Relaxed structures: In3AlSb4

In In3AlSb4, every Sb atom was replaced by P or As. Each began in the structure of In3AlSb4, and the atoms and the lattice relaxed within its symmetry.

In3AlSb4 (P2/m), unstable to distortion according to a learned potential, relaxed in SCAN+rVV10 (VASP):
{"group": "P2/m", "cell": {"a": 7.272, "b": 4.242, "c": 7.298, "beta": 109.86}, "sites": [["Al", "1a", 0, 0, 0], ["In", "1e", 0.5, 0.5, 0], ["In", "1f", 0, 0.5, 0.5], ["In", "1g", 0.5, 0, 0.5], ["Sb", "2m", 0.2391, 0, 0.7609], ["Sb", "2n", 0.232, 0.5, 0.232]]}

In3AlP4 (Cmmm), unstable to distortion according to a learned potential, relaxed in PBEsol (VASP):
{"group": "Cmmm", "cell": {"a": 7.624, "b": 10.707, "c": 3.781}, "sites": [["Al", "2a", 0, 0, 0], ["In", "2b", 0, 0.5, 0], ["In", "4f", 0.25, 0.25, 0.5], ["P", "4h", 0.23, 0, 0.5], ["P", "4i", 0, 0.2388, 0]]}

In3AlP4 (Cmmm), unstable to distortion according to a learned potential, relaxed in r2SCAN (VASP):
{"group": "Cmmm", "cell": {"a": 7.641, "b": 10.783, "c": 3.809}, "sites": [["Al", "2a", 0, 0, 0], ["In", "2b", 0, 0.5, 0], ["In", "4f", 0.25, 0.25, 0.5], ["P", "4h", 0.2327, 0, 0.5], ["P", "4i", 0, 0.2374, 0]]}

In3AlP4 (started in Cmmm), unstable to distortion according to a learned potential, relaxed in SCAN+rVV10 (VASP):
{"group": "P2/m", "cell": {"a": 6.582, "b": 3.795, "c": 6.583, "beta": 109.15}, "sites": [["Al", "1a", 0, 0, 0], ["In", "1e", 0.5, 0.5, 0], ["In", "1f", 0, 0.5, 0.5], ["In", "1g", 0.5, 0, 0.5], ["P", "2m", 0.2392, 0, 0.7616], ["P", "2n", 0.2307, 0.5, 0.2314]]}

In3AlAs4 (Cmmm), unstable to distortion according to a learned potential, relaxed in PBEsol (VASP):
{"group": "Cmmm", "cell": {"a": 7.913, "b": 11.142, "c": 3.911}, "sites": [["Al", "2a", 0, 0, 0], ["As", "4h", 0.2292, 0, 0.5], ["As", "4i", 0, 0.2382, 0], ["In", "2b", 0, 0.5, 0], ["In", "4f", 0.25, 0.25, 0.5]]}

In3AlAs4 (Cmmm), unstable to distortion according to a learned potential, relaxed in r2SCAN (VASP):
{"group": "Cmmm", "cell": {"a": 7.944, "b": 11.174, "c": 3.939}, "sites": [["Al", "2a", 0, 0, 0], ["As", "4h", 0.2298, 0, 0.5], ["As", "4i", 0, 0.2389, 0], ["In", "2b", 0, 0.5, 0], ["In", "4f", 0.25, 0.25, 0.5]]}

In3AlAs4 (Cmmm), unstable to distortion according to a learned potential, relaxed in SCAN+rVV10 (VASP):
{"group": "Cmmm", "cell": {"a": 7.908, "b": 11.141, "c": 3.917}, "sites": [["Al", "2a", 0, 0, 0], ["As", "4h", 0.2284, 0, 0.5], ["As", "4i", 0, 0.2374, 0], ["In", "2b", 0, 0.5, 0], ["In", "4f", 0.25, 0.25, 0.5]]}

In3AlAs4 (P2/m), held on the lattice of In3AlSb4, relaxed in PBEsol (VASP) (doubtful: a control may not isolate what it is meant to, or may not be quite as described):
{"group": "P2/m", "cell": {"a": 7.26, "b": 4.205, "c": 7.354, "beta": 109.37}, "sites": [["Al", "1a", 0, 0, 0], ["As", "2m", 0.2488, 0, 0.8043], ["As", "2n", 0.1877, 0.5, 0.2384], ["In", "1e", 0.5, 0.5, 0], ["In", "1f", 0, 0.5, 0.5], ["In", "1g", 0.5, 0, 0.5]]}

In3AlAs4 (P2/m), held on the lattice of In3AlSb4, relaxed in r2SCAN (VASP) (doubtful: a control may not isolate what it is meant to, or may not be quite as described):
{"group": "P2/m", "cell": {"a": 7.367, "b": 4.239, "c": 7.368, "beta": 109.47}, "sites": [["Al", "1a", 0, 0, 0], ["As", "2m", 0.1871, 0, 0.7508], ["As", "2n", 0.2468, 0.5, 0.1872], ["In", "1e", 0.5, 0.5, 0], ["In", "1f", 0, 0.5, 0.5], ["In", "1g", 0.5, 0, 0.5]]}

In3AlAs4 (P2/m), held on the lattice of In3AlSb4, relaxed in SCAN+rVV10 (VASP) (doubtful: a control may not isolate what it is meant to, or may not be quite as described):
{"group": "P2/m", "cell": {"a": 7.269, "b": 4.243, "c": 7.3, "beta": 109.88}, "sites": [["Al", "1a", 0, 0, 0], ["As", "2m", 0.2486, 0, 0.8111], ["As", "2n", 0.1854, 0.5, 0.2431], ["In", "1e", 0.5, 0.5, 0], ["In", "1f", 0, 0.5, 0.5], ["In", "1g", 0.5, 0, 0.5]]}
